Crystal record: Cs3Mn2VO8 (P-3m1)

The starting structure is that of K3V3O8 (P-3m1), with the V on one of its sites replaced by Mn, and K replaced by Cs.

Method
VASP relaxed the atoms and the lattice in PBE+U, with PBE PAW potentials (O, V_pv, Mn_pv, Cs_sv), a 520 eV cutoff, Gaussian smearing of 0.05 eV, U = 3.25 eV on V d, U = 3.9 eV on Mn d and 5×5×3 k-points along the computed cell's own vectors. r2SCAN was run once at that geometry, with no U, from the same starting spins. The spins are collinear and spin–orbit coupling is left out, so no moment has an orbital part. An atom's moment is the part within a sphere round it, so the atoms' moments needn't add up to the cell's. In a test, such moments on V to Ni lay typically 0.2 to 0.4 μB from measured ordered moments. In a test, a search of spin orders like the one below ended with antiparallel spins for three in four known antiferromagnets, and with parallel ones for seven in eight ferromagnets.

Computing times, on virtual CPUs of a shared Intel Xeon server
Method | k-points | Work | Runs | Total CPU time
PBE+U (VASP) | 5×5×3 | 1 cell of 14 atoms, relaxed | 7 | 6.3 h
r2SCAN (VASP) | 5×5×3 | 1 cell of 14 atoms, fixed geometry | 1 | 18 min
A total includes any relaxation, mostly from another method's geometry, and further runs for band edges, spin states, other properties or references, whose cells and meshes can differ.

A machine-learned potential finds that the relaxed structure, once disturbed, distorts and gains about 113 meV per atom or more. The PBE+U formation energy is against the pure elements, each relaxed by the same method but with no U on V or Mn. It includes the fitted corrections of Wang et al. (2021) that the Materials Project uses: −0.687 eV for each O, −1.700 eV for each V and −1.668 eV for each Mn. In a test on known compounds, such values lay typically 0.05 eV per atom from measured enthalpies, and over 0.18 in one case of ten. It doesn't show whether the crystal is stable against other compounds.

Structure
The crystal is trigonal (P-3m1). Its 14-atom cell in POSCAR format:
Cs3Mn2VO8
1.0
5.8107 0 0
-2.9054 5.0322 0
0 0 8.5288
O V Mn Cs
8 1 2 3
Direct
0.3333 0.6667 0.8892
0.6667 0.3333 0.1108
0.3331 0.1666 0.362
0.8334 0.1666 0.362
0.8334 0.6669 0.362
0.1666 0.3331 0.638
0.1666 0.8334 0.638
0.6669 0.8334 0.638
0 0 0.5
0.3333 0.6667 0.691
0.6667 0.3333 0.309
0 0 0
0.3333 0.6667 0.239
0.6667 0.3333 0.761

Spin moments in μB, in the same order of atoms:
PBE+U: −0.01 −0.01 −0.03 −0.03 −0.03 −0.03 −0.03 −0.03 1.76 2.09 2.09 0.00 0.00 0.00
r2SCAN: 0.07 0.07 0.01 0.01 0.01 0.01 0.01 0.01 1.65 1.91 1.91 0.00 0.00 0.00

Results
Net spin moment of the 14-atom cell: PBE+U gives 6.00 μB, r2SCAN gives 6.00 μB
Formation energy: PBE+U gives −1.826 eV/atom
Volume: PBE+U gives 17.81 Å³ per atom

In PBE+U the state given has parallel spins, and a gap at the computed k-points. Its spins started with sizes of 3 μB on V and 5 μB on Mn. The crystal was first relaxed from a start with parallel spins, and two other patterns of signs were then tried at that geometry. The first state is the one given. The nearest other had antiparallel spins that cancel, and lay 7 meV per atom of Mn or V above it. So small a difference leaves the true order open. The relaxation kept the symmetry of the atoms and their starting spins. Any distortions of under 0.02 Å were then averaged out.